Relaxed structures: AuIn2

Films of AuIn2 with (311) faces were cut to different thicknesses. Each has the bulk's composition, and bare surfaces. The in-plane lattice was held at the bulk's, and all atoms relaxed.

The (311) surface of AuIn2 (Fm-3m), 5.9 Å film, relaxed in r2SCAN:
9
Lattice="8.0413 0 0 -1.3402 4.445 0 0 0 17.9251" pbc="T T F"
In 0.135 2.465 6.582
Au 2.692 3.236 7.175
In 5.461 4.071 7.318
In 4.098 1.236 8.276
Au 6.701 2.02 8.963
In 1.263 2.805 9.649
In 6.601 4.415 10.607
Au 2.669 0.805 10.75
In 5.226 1.576 11.343

The (311) surface of AuIn2 (Fm-3m), 5.9 Å film, relaxed in PBEsol:
9
Lattice="8.0022 0 0 -1.3337 4.4234 0 0 0 17.9251" pbc="T T F"
In 0.142 2.456 6.599
Au 2.69 3.224 7.169
In 5.429 4.05 7.342
In 4.064 1.225 8.294
Au 6.668 2.011 8.963
In 1.271 2.796 9.631
In 6.574 4.395 10.583
Au 2.645 0.797 10.756
In 5.192 1.566 11.326

The (311) surface of AuIn2 (Fm-3m), 7.9 Å film, relaxed in r2SCAN:
12
Lattice="8.0413 0 0 -1.3402 4.445 0 0 0 19.8951" pbc="T T F"
In 0.107 2.457 6.589
Au 2.728 3.247 7.141
In 5.443 4.066 7.215
In 4.076 1.229 8.375
Au 6.659 2.008 9.032
In 1.338 2.828 9.572
In 0.002 0.001 10.323
Au 2.722 0.821 10.863
In 5.306 1.6 11.52
In 2.598 3.208 12.68
Au 5.313 4.026 12.754
In 1.233 0.372 13.306

The (311) surface of AuIn2 (Fm-3m), 7.9 Å film, relaxed in PBEsol:
12
Lattice="8.0022 0 0 -1.3337 4.4234 0 0 0 19.8951" pbc="T T F"
In 0.117 2.448 6.611
Au 2.718 3.232 7.147
In 5.414 4.045 7.245
In 4.044 1.219 8.391
Au 6.627 1.998 9.022
In 1.333 2.815 9.573
In 0.001 0 10.322
Au 2.709 0.817 10.874
In 5.292 1.596 11.504
In 2.588 3.193 12.65
Au 5.284 4.006 12.748
In 1.217 0.367 13.284

The (311) surface of AuIn2 (Fm-3m), 9.9 Å film, relaxed in r2SCAN:
15
Lattice="8.0413 0 0 -1.3402 4.445 0 0 0 21.8651" pbc="T T F"
In 0.209 2.488 6.43
Au 2.779 3.262 7.147
In 5.512 4.086 7.224
In 4.07 1.227 8.426
Au 6.716 2.025 8.916
In 1.308 2.819 9.506
In 6.659 4.432 10.413
Au 2.68 0.808 10.933
In 5.403 1.629 11.452
In 2.712 3.242 12.359
Au 5.345 4.036 12.949
In 1.291 0.389 13.439
In 6.55 1.975 14.641
Au 1.242 2.799 14.718
In 3.812 3.574 15.436

The (311) surface of AuIn2 (Fm-3m), 9.9 Å film, relaxed in PBEsol:
15
Lattice="8.0022 0 0 -1.3337 4.4234 0 0 0 21.8651" pbc="T T F"
In 0.197 2.472 6.474
Au 2.755 3.243 7.152
In 5.467 4.061 7.26
In 4.037 1.217 8.436
Au 6.675 2.013 8.93
In 1.303 2.805 9.514
In 6.631 4.412 10.416
Au 2.667 0.804 10.933
In 5.373 1.62 11.449
In 2.699 3.226 12.351
Au 5.328 4.019 12.935
In 1.298 0.391 13.429
In 6.536 1.971 14.605
Au 1.246 2.789 14.713
In 3.804 3.56 15.391

The (311) surface of AuIn2 (Fm-3m), 11.8 Å film, relaxed in r2SCAN:
18
Lattice="8.0413 0 0 -1.3402 4.445 0 0 0 23.8352" pbc="T T F"
In 0.16 2.473 6.483
Au 2.739 3.25 7.136
In 5.457 4.07 7.206
In 4.049 1.221 8.381
Au 6.694 2.018 8.937
In 1.307 2.819 9.516
In 6.671 4.436 10.381
Au 2.676 0.807 10.929
In 5.343 1.611 11.406
In 2.698 3.238 12.429
Au 5.365 4.042 12.906
In 1.37 0.413 13.454
In 6.734 2.03 14.319
Au 1.348 2.831 14.899
In 3.992 3.628 15.454
In 2.584 0.779 16.63
Au 5.302 1.599 16.699
In -0.16 2.376 17.353

The (311) surface of AuIn2 (Fm-3m), 11.8 Å film, relaxed in PBEsol:
18
Lattice="8.0022 0 0 -1.3337 4.4234 0 0 0 23.8352" pbc="T T F"
In 0.165 2.463 6.523
Au 2.728 3.235 7.149
In 5.426 4.049 7.245
In 4.02 1.212 8.405
Au 6.661 2.008 8.945
In 1.307 2.807 9.529
In 6.644 4.416 10.39
Au 2.664 0.803 10.941
In 5.32 1.604 11.404
In 2.682 3.221 12.432
Au 5.338 4.022 12.894
In 1.358 0.41 13.445
In 6.695 2.019 14.306
Au 1.341 2.817 14.89
In 3.982 3.613 15.431
In 2.576 0.777 16.59
Au 5.274 1.59 16.686
In -0.165 2.363 17.312

The (311) surface of AuIn2 (Fm-3m), 11.8 Å film, relaxed in r2SCAN+SOC:
18
Lattice="8.0155 0 0 -1.3359 4.4307 0 0 0 23.8352" pbc="T T F"
In 0.161 2.465 6.501
Au 2.729 3.24 7.158
In 5.436 4.056 7.223
In 4.036 1.217 8.393
Au 6.677 2.013 8.947
In 1.307 2.811 9.528
In 6.652 4.422 10.383
Au 2.668 0.804 10.94
In 5.327 1.606 11.402
In 2.688 3.227 12.433
Au 5.348 4.029 12.896
In 1.364 0.411 13.452
In 6.709 2.023 14.307
Au 1.339 2.82 14.889
In 3.979 3.617 15.442
In 2.579 0.778 16.612
Au 5.287 1.594 16.678
In -0.161 2.368 17.334
